Computed properties of SrCd2Cl6 (C2/m)

This crystal was modelled from SrZn2F6 (C2/m) by replacing Zn by Cd, then replacing F by Cl.

Method
HSE06: hybrid DFT (VASP), gave the structure
r2SCAN: meta-GGA DFT (VASP), relaxed for itself
SevenNet-l3i5+D3(BJ): machine-learned potential, relaxed for itself
LC-ωPBE: hybrid DFT (VASP), at the HSE06 geometry

Computing times, on virtual CPUs of a shared Intel Xeon server
Method | k-points | One run
HSE06 (VASP) | 3×3×2 | 3.7 min on 12 CPUs
r2SCAN (VASP) | 5×5×3 | 3.6 min on 8 CPUs
LC-ωPBE (VASP) | 3×3×2 | 2.3 min on 16 CPUs
SevenNet-l3i5+D3(BJ) | n/a | under 1 s on 1 CPU
One run is the wall time to compute the 9-atom cell from scratch, at fixed geometry with those k-points, plus any analysis of its bands, orbitals and charges, which differs between methods. Semilocal runs correct the energies, forces and stresses of HSE06 (VASP) for a coarse k-mesh, and a single run's time leaves them out.

The LC-ωPBE k-mesh misses a band edge, which was reached by a step of 0.13 eV along the r2SCAN bands. LC-ωPBE is a long-range-corrected hybrid that was made for molecules, and leaves out a solid's screening. LC-ωPBE typically makes a semiconductor's gap 4.5 eV too wide. The HSE06 k-mesh is coarse, which can put its gap about 0.05 eV off.

Structure
The crystal is monoclinic, C2/m (No. 12), with a = 13.568 Å, b = 5.074 Å, c = 9.223 Å, β = 123.8°. Its sites are Cl 4i (0.0233, 0, 0.701), 4i (0.2729, 0, 0.397), 4i (0.6458, 0, 0.084); Cd 4i (0.1740, 0, 0.603); Sr 2a (0, 0, 0). Sr has 8 Cl at 2.94 to 3.47 Å; Cd has 6 Cl at 2.55 to 2.87 Å.

Properties
Property | Method and value
Band gap (eV) | HSE06 gives 4.67, r2SCAN gives 3.97, LC-ωPBE gives 10.05
Formation energy (eV/atom) | HSE06 gives −1.648, r2SCAN gives −1.793, SevenNet-l3i5+D3(BJ) gives −1.635
Volume per atom (Å³) | HSE06 gives 29.32, r2SCAN gives 28.93, SevenNet-l3i5+D3(BJ) gives 28.35
Bulk modulus (GPa) | SevenNet-l3i5+D3(BJ) gives 23
Harmonic-mean electron mass (m_e) | r2SCAN gives 0.460

In HSE06 the gap is indirect; the conduction edge is mainly Cd s and Cl s. Local-orbital LDA in the program SIESTA disagrees on the volume per atom, giving 26.29 Å³. GLLB-SC in the program GPAW has no result, as it didn't converge within the allowed steps.

Stability
At 0 K, SevenNet-l3i5+D3(BJ) finds no imaginary vibration in a supercell of 36 atoms.